Relaxed structures: TaNO

Biaxial strain was applied to TaNO in the (001) plane. Positive strain is tensile. The atoms and the rest of the lattice relaxed, so that the only stress is the imposed one.

TaNO (C2/m), relaxed in PBEsol (Quantum ESPRESSO):
{"group": "C2/m", "cell": {"a": 13.025, "b": 3.851, "c": 6.684, "beta": 107.65}, "sites": [["N", "4i", 0.0543, 0.5, 0.8623], ["N", "4i", 0.2412, 0, 0.8525], ["O", "4i", 0.135, 0, 0.2097], ["O", "4i", 0.141, 0.5, 0.506], ["Ta", "4i", 0.1025, 0.5, 0.2059], ["Ta", "4i", 0.1893, 0.5, 0.8048]]}

TaNO (C2/m), +1% biaxial strain in the (001) plane, relaxed in PBEsol (Quantum ESPRESSO):
{"group": "C2/m", "cell": {"a": 13.155, "b": 3.889, "c": 6.656, "beta": 107.9}, "sites": [["N", "4i", 0.0541, 0.5, 0.8597], ["N", "4i", 0.2412, 0, 0.8517], ["O", "4i", 0.1337, 0, 0.2067], ["O", "4i", 0.143, 0.5, 0.5059], ["Ta", "4i", 0.1024, 0.5, 0.2043], ["Ta", "4i", 0.1897, 0.5, 0.8067]]}

TaNO (C2/m), +2% biaxial strain in the (001) plane, relaxed in PBEsol (Quantum ESPRESSO):
{"group": "C2/m", "cell": {"a": 13.285, "b": 3.928, "c": 6.632, "beta": 108.15}, "sites": [["N", "4i", 0.0539, 0.5, 0.8576], ["N", "4i", 0.2413, 0, 0.8511], ["O", "4i", 0.1325, 0, 0.2045], ["O", "4i", 0.1447, 0.5, 0.506], ["Ta", "4i", 0.1023, 0.5, 0.203], ["Ta", "4i", 0.1897, 0.5, 0.8085]]}

TaNO (C2/m), +3% biaxial strain in the (001) plane, relaxed in PBEsol (Quantum ESPRESSO):
{"group": "C2/m", "cell": {"a": 13.416, "b": 3.966, "c": 6.612, "beta": 108.42}, "sites": [["N", "4i", 0.0537, 0.5, 0.8558], ["N", "4i", 0.2414, 0, 0.8506], ["O", "4i", 0.1311, 0, 0.2027], ["O", "4i", 0.1463, 0.5, 0.5061], ["Ta", "4i", 0.1024, 0.5, 0.2021], ["Ta", "4i", 0.1895, 0.5, 0.8102]]}

TaNO (C2/m), +3% biaxial strain in the (001) plane, other dimensions held, relaxed in PBEsol (Quantum ESPRESSO):
{"group": "C2/m", "cell": {"a": 13.416, "b": 3.966, "c": 6.703, "beta": 108.14}, "sites": [["N", "4i", 0.0538, 0.5, 0.8586], ["N", "4i", 0.242, 0, 0.8525], ["O", "4i", 0.1307, 0, 0.2052], ["O", "4i", 0.1451, 0.5, 0.5073], ["Ta", "4i", 0.1029, 0.5, 0.2058], ["Ta", "4i", 0.1884, 0.5, 0.8102]]}
